Relaxed structures: Mo2S3Se

Shear strain was applied to Mo2S3Se between [1-100] and [11-20]. The strain is the decrease of the right angle between them, in hundredths of a radian. Indices refer to the conventional cell of the ordered crystal (P-3m1). Only the atoms relaxed in the strained cells.

Mo2S3Se (P-3m1), +1.5% shear strain between [1-100] and [11-20], relaxed in PBE+D3(BJ) (GPAW):
{"group": "P-1", "cell": {"a": 3.158, "b": 3.179, "c": 24.464, "alpha": 90.0, "beta": 90.0, "gamma": 119.35}, "sites": [["Mo", "2i", 0.3333, 0.6662, 0.6322], ["Mo", "2i", 0.3333, 0.6662, 0.1229], ["S", "2i", 0.3333, 0.6687, 0.8135], ["S", "2i", 0.3333, 0.6687, 0.9407], ["S", "2i", 0.3333, 0.669, 0.3048], ["Se", "2i", 0.3333, 0.6688, 0.4382]]}

Mo2S3Se (P-3m1), +3% shear strain between [1-100] and [11-20], relaxed in PBE+D3(BJ) (GPAW):
{"group": "P-1", "cell": {"a": 3.138, "b": 3.179, "c": 24.464, "alpha": 90.0, "beta": 90.0, "gamma": 118.71}, "sites": [["Mo", "2i", 0.3333, 0.6657, 0.6322], ["Mo", "2i", 0.3334, 0.6657, 0.1229], ["S", "2i", 0.3331, 0.6706, 0.9407], ["S", "2i", 0.3331, 0.6706, 0.8135], ["S", "2i", 0.3331, 0.6712, 0.3048], ["Se", "2i", 0.3331, 0.6709, 0.4382]]}

Mo2S3Se (P-3m1), +4.5% shear strain between [1-100] and [11-20], relaxed in PBE+D3(BJ) (GPAW):
{"group": "P-1", "cell": {"a": 3.117, "b": 3.18, "c": 24.464, "alpha": 90.0, "beta": 90.0, "gamma": 118.05}, "sites": [["Mo", "2i", 0.3336, 0.6645, 0.6322], ["Mo", "2i", 0.3341, 0.6646, 0.1229], ["S", "2i", 0.332, 0.6732, 0.8136], ["S", "2i", 0.3321, 0.6732, 0.9407], ["S", "2i", 0.3326, 0.6741, 0.3048], ["Se", "2i", 0.3326, 0.6737, 0.4382]]}
